Computed properties of AuAgCl6 (P312)

This crystal was modelled from AuAgF6 (P312) by replacing F by Cl.

Our DFT code relaxed the cell in r2SCAN, with our DFT code's soft PAW datasets, plane waves to 500 eV, Gaussian smearing of 0.02 eV. That geometry also served for the hybrid HSE06 (our DFT code). A copy was also relaxed with PBEsol (our DFT code) and the machine-learned potential SevenNet-0.

Computing times, on virtual CPUs of a shared AMD EPYC server
Method | k-points | One run
r2SCAN (our DFT code) | 5×5×4 | 61 s on 1 CPU
r2SCAN (GPAW) | 5×5×4 | not given
PBEsol (our DFT code) | 5×5×4 | 24 s on 1 CPU
r2SCAN-L (VASP) | 5×5×4 | not given
r2SCAN+SOC (our DFT code) | 5×5×4 | 83 s on 1 CPU
HSE06 (our DFT code) | 3×3×3 | 77 s on 1 CPU
SevenNet-0 | n/a | under 1 s on 1 CPU
One run is the wall time to compute the 8-atom cell from scratch, at fixed geometry with those k-points, plus any analysis of its bands, orbitals and charges, which differs between methods. Semilocal runs correct the energies, forces and stresses of HSE06 (our DFT code) for a coarse k-mesh, and a single run's time leaves them out.

The HSE06 k-mesh is coarse, which can put its gap about 0.1 eV off.

{"space_group": "P312 (No. 149)", "abc_angstrom": [6.125, 6.125, 5.84], "angles": [90, 90, 120], "sites": [["Cl", "6l", 0.0133, 0.352, 0.2653], ["Ag", "1a", 0, 0, 0], ["Au", "1d", 0.3333, 0.6667, 0.5]]}

Ag has 6 Cl at 2.62 Å; Au has 6 Cl at 2.38 Å.

Property | Method and value
Band gap (eV) | r2SCAN gives 0.23, HSE06 gives 0.78, PBEsol gives 0.06
Formation energy (eV/atom) | r2SCAN gives −0.334, PBEsol gives −0.256, SevenNet-0 gives −0.192
Volume per atom (Å³) | r2SCAN gives 23.72, PBEsol gives 22.74, SevenNet-0 gives 25.47
Bulk modulus (GPa) | PBEsol gives 33
Harmonic-mean electron mass (m_e) | HSE06 gives 0.971
Harmonic-mean hole mass (m_e) | HSE06 gives 0.84
Shear modulus (GPa) | PBEsol gives 11
Debye temperature from elasticity (K) | PBEsol gives 178
Highest TO phonon at Γ (cm⁻¹) | PBEsol gives 301, SevenNet-0 gives 233

In GPAW, r2SCAN gives a band gap of 0.15 eV.

At 0 K, PBEsol finds no imaginary vibration at the zone centre, though SevenNet-0 finds almost no stiffness against one strain.